Relaxed structures: NbN

Biaxial strain was applied to NbN in the (0001) plane. Positive strain is tensile. The atoms and the rest of the lattice relaxed, so that the only stress is the imposed one.

NbN (P-6m2), -1.5% biaxial strain in the (0001) plane, relaxed in PBEsol (Quantum ESPRESSO):
{"group": "P-6m2", "cell": {"a": 2.89, "c": 2.872}, "sites": [["N", "1e", "2/3", "1/3", 0], ["Nb", "1d", "1/3", "2/3", 0.5]]}

NbN (P-6m2), +3% biaxial strain in the (0001) plane, relaxed in PBEsol (Quantum ESPRESSO):
{"group": "P-6m2", "cell": {"a": 3.022, "c": 2.827}, "sites": [["N", "1e", "2/3", "1/3", 0], ["Nb", "1d", "1/3", "2/3", 0.5]]}

NbN (P-6m2), +3% biaxial strain in the (0001) plane, other dimensions held, relaxed in PBEsol (Quantum ESPRESSO):
{"group": "P-6m2", "cell": {"a": 3.022, "c": 2.856}, "sites": [["N", "1e", "2/3", "1/3", 0], ["Nb", "1d", "1/3", "2/3", 0.5]]}
